Relaxed structures: Sc3Ga2N5

Biaxial strain was applied to Sc3Ga2N5 in the (001) plane. Positive strain is tensile. Indices refer to the conventional cell of the ordered crystal (C2/m). On the cubic axes of the simpler crystal in which Sc and Ga aren't told apart, (001) is of the type {210}. The atoms and the rest of the lattice relaxed, so that the only stress is the imposed one.

Sc3Ga2N5 (C2/m), -0.75% biaxial strain in the (001) plane, relaxed in PBEsol (VASP):
{"group": "C2/m", "cell": {"a": 9.617, "b": 4.405, "c": 6.781, "beta": 133.11}, "sites": [["Ga", "4i", 0.2, 0, 0.0992], ["N", "2d", 0, 0.5, 0.5], ["N", "4i", 0.1023, 0, 0.295], ["N", "4i", 0.2032, 0.5, 0.0924], ["Sc", "2c", 0, 0, 0.5], ["Sc", "4i", 0.098, 0.5, 0.295]]}

Sc3Ga2N5 (C2/m), -1.5% biaxial strain in the (001) plane, relaxed in PBEsol (VASP):
{"group": "C2/m", "cell": {"a": 9.545, "b": 4.371, "c": 6.77, "beta": 132.65}, "sites": [["Ga", "4i", 0.2005, 0, 0.1003], ["N", "2d", 0, 0.5, 0.5], ["N", "4i", 0.103, 0, 0.2956], ["N", "4i", 0.2033, 0.5, 0.0919], ["Sc", "2c", 0, 0, 0.5], ["Sc", "4i", 0.0977, 0.5, 0.2941]]}

Sc3Ga2N5 (C2/m), -2.25% biaxial strain in the (001) plane, relaxed in PBEsol (VASP):
{"group": "C2/m", "cell": {"a": 9.472, "b": 4.338, "c": 6.764, "beta": 132.21}, "sites": [["Ga", "4i", 0.201, 0, 0.1014], ["N", "2d", 0, 0.5, 0.5], ["N", "4i", 0.1036, 0, 0.2963], ["N", "4i", 0.2033, 0.5, 0.0913], ["Sc", "2c", 0, 0, 0.5], ["Sc", "4i", 0.0973, 0.5, 0.2932]]}

Sc3Ga2N5 (C2/m), -2.25% biaxial strain in the (001) plane, other dimensions held, relaxed in PBEsol (VASP):
{"group": "C2/m", "cell": {"a": 9.472, "b": 4.338, "c": 6.724, "beta": 132.94}, "sites": [["Ga", "4i", 0.2003, 0, 0.1], ["N", "2d", 0, 0.5, 0.5], ["N", "4i", 0.1022, 0, 0.2948], ["N", "4i", 0.2032, 0.5, 0.0922], ["Sc", "2c", 0, 0, 0.5], ["Sc", "4i", 0.0979, 0.5, 0.2943]]}
